Crystal record: Mg3Hf2Zr4In3 (P-1)

This crystal was derived from MgZr2In (P4/mmm) by replacing 33.3% of the Zr by Hf in an ordered pattern.

We optimised the atoms and lattice with plane-wave r2SCAN in our DFT code, keeping the symmetry. We then ran vdW-DF3-opt1 (Quantum ESPRESSO) on the result. For comparison we relaxed it with PBEsol (our DFT code) and the machine-learned potential PET-OMAD-S.

Computing times, on virtual CPUs of a shared AMD EPYC server
Method | k-points | One run
r2SCAN (our DFT code) | 7×7×5 | 4.2 min on 2 CPUs
PBEsol (our DFT code) | 7×7×5 | 3.6 min on 2 CPUs
vdW-DF3-opt1 (Quantum ESPRESSO) | 7×7×5 | not given
PET-OMAD-S | n/a | under 1 s on 1 CPU
One run is the wall time to compute the 12-atom cell from scratch, at fixed geometry with those k-points, plus any analysis of its bands, orbitals and charges, which differs between methods.

vdW-DF3-opt1 is a nonlocal van der Waals functional of the third generation, whose exchange and kernel were fitted together to molecular dimers. The density of states is a broadened average over interpolated bands, and can be 20% or more from the value at the Fermi level itself.

The crystal is triclinic (P-1). Its primitive cell in extended XYZ format, in Å:
12
Lattice="4.4187 -4.4142 0.0002 -4.4059 0.0129 -4.4599 4.3933 4.389 -4.4601" pbc="T T T"
Mg 8.802 -0.029 -4.461
Mg 0 0 -4.46
Mg 4.416 -0.008 -4.459
Zr 4.388 2.179 -6.693
Zr 4.412 -2.213 -2.23
Zr 0.006 2.211 -6.687
Zr 2.203 -0.006 -2.23
Hf -2.201 0.014 -2.244
Hf 2.201 -0.013 -6.676
In 2.209 -2.207 -4.46
In 2.2 2.205 -4.461
In 6.599 2.172 -4.459

Property | Method and value
Formation energy (eV/atom) | r2SCAN gives −0.201, PBEsol gives −0.176, PET-OMAD-S gives −0.178
Volume per atom (Å³) | r2SCAN gives 21.62, PBEsol gives 20.97, PET-OMAD-S gives 20.92
Bulk modulus (GPa) | PET-OMAD-S gives 82
Density of states within 0.4 eV of E_F (states/eV per atom) | r2SCAN gives 0.77, PBEsol gives 0.82, vdW-DF3-opt1 gives 0.84

It has no band gap in r2SCAN, and the states at the Fermi level are mainly Zr d and Hf d.

At 0 K, r2SCAN finds no imaginary vibration at the zone centre.